Relaxed structures: Fe2Co3

One point defect at a time was put into Fe2Co3: Fe vacancy; Co-on-Fe antisite; Fe-on-Co antisite (8-fold site). The perfect cell has 25 atoms. Its lattice was held, and the atoms relaxed.

Fe2Co3 (I4/mmm), spin-polarized, relaxed in PBEsol:
{"group": "I4/mmm", "cell": {"a": 2.796, "c": 13.94}, "sites": [["Co", "2a", 0, 0, 0], ["Co", "4e", 0, 0, 0.1977], ["Fe", "4e", 0, 0, 0.3987]]}

A neutral Fe vacancy in Fe2Co3 (I4/mmm), 25-atom cell, spin-polarized, relaxed in PBEsol:
{"group": "I4", "cell": {"a": 6.252, "c": 13.94}, "sites": [["Co", "2a", 0, 0, 0.1974], ["Co", "2a", 0, 0, 0.8027], ["Co", "2a", 0, 0, 0.9987], ["Co", "8c", 0.0963, 0.6969, 0.7002], ["Co", "8c", 0.0986, 0.7107, 0.3035], ["Co", "8c", 0.1002, 0.7052, 0.4988], ["Fe", "2a", 0, 0, 0.6014], ["Fe", "8c", 0.0978, 0.6968, 0.8988], ["Fe", "8c", 0.0982, 0.6982, 0.099]]}

A neutral Co-on-Fe antisite in Fe2Co3 (I4/mmm), 25-atom cell, spin-polarized, relaxed in PBEsol:
{"group": "I4", "cell": {"a": 6.252, "c": 13.94}, "sites": [["Co", "2a", 0, 0, 0.0001], ["Co", "2a", 0, 0, 0.2007], ["Co", "2a", 0, 0, 0.396], ["Co", "2a", 0, 0, 0.803], ["Co", "8c", 0.1002, 0.702, 0.6976], ["Co", "8c", 0.1003, 0.6987, 0.5002], ["Co", "8c", 0.1009, 0.6953, 0.302], ["Fe", "2a", 0, 0, 0.5988], ["Fe", "8c", 0.0988, 0.7004, 0.1014], ["Fe", "8c", 0.1039, 0.6993, 0.8992]]}

A neutral Fe-on-Co antisite (8-fold site) in Fe2Co3 (I4/mmm), 25-atom cell, spin-polarized, relaxed in PBEsol:
{"group": "I4/m", "cell": {"a": 6.252, "c": 13.94}, "sites": [["Co", "4e", 0, 0, 0.1983], ["Co", "8h", 0.0995, 0.7002, 0.5], ["Co", "16i", 0.1004, 0.7001, 0.3021], ["Fe", "2a", 0, 0, 0], ["Fe", "4e", 0, 0, 0.3988], ["Fe", "16i", 0.0998, 0.7002, 0.101]]}
